Computed properties of MgDy2S3 (P-3m1)

This crystal was built from MgY2S3 (P-3m1) by replacing Y by Dy.

How was it computed?
Structure relaxed by PBEsol in our DFT code. Also run on that structure: PBEsol+U (VASP; U = 6 eV on Dy f). Relaxed separately: the hybrid HSE06 (our DFT code).

Computing times, on virtual CPUs of a shared AMD EPYC server
Method | k-points | One run
PBEsol (our DFT code) | 12×12×4 | 96 s on 1 CPU
PBEsol+U (VASP) | 12×12×4 | not given
r2SCAN (our DFT code) | 12×12×4 | 1.8 min on 2 CPUs
HSE06 (our DFT code) | 10×10×3 | 2.7 min on 8 CPUs
One run is the wall time to compute the 6-atom cell from scratch, at fixed geometry with those k-points, plus any analysis of its bands, orbitals and charges, which differs between methods.

The formation energy's elemental references include the S8 molecule. PBEsol: Without U the 4f levels lie too near the Fermi level. HSE06: An open 4f shell can settle in one of several states, which need not be the lowest. PBEsol+U: An open 4f shell can settle in one of several states. HSE06 tends to make a metal's bands too wide and its moments too large, so a GGA is often nearer to measurement. The density of states is a broadened average over interpolated bands, and can be 20% or more from the value at the Fermi level itself. Bulk MgDy2S3 was computed with parallel spins. At its relaxed geometry under PBEsol, the lower of two antiparallel starts ends within 15 meV per magnetic atom, so the true order is left open.

Where are the atoms?
The crystal is trigonal (P-3m1). Its primitive cell in POSCAR format:
MgDy2S3
1.0
3.7968 0 0
-1.8984 3.2881 0
0 0 9.4844
Mg S Dy
1 3 2
Direct
0 0 0
0 0 0.5
0.3333 0.6667 0.8485
0.6667 0.3333 0.1515
0.3333 0.6667 0.3329
0.6667 0.3333 0.6671

What is known of its stability?
At 0 K, the machine-learned potential PET-OMat-S finds no imaginary vibration in a supercell of 24 atoms.

What does the calculation predict?
Property | PBEsol | HSE06 | PBEsol+U
Formation energy (eV/atom) | −1.981 | n/a | n/a
Spin moment per atom (μB) | 1.49 | 1.37 | 1.67
Volume per atom (Å³) | 19.73 | 21.67 | n/a
Density of states at E_F (states/eV per atom) | 1.94 | 0.67 | 0.45

It has no band gap in PBEsol, and the states at the Fermi level are mainly Dy f. It has none in HSE06 either. All-electron PBEsol in the program FLEUR disagrees on the density of states at E_F, giving 5.19 states/eV per atom.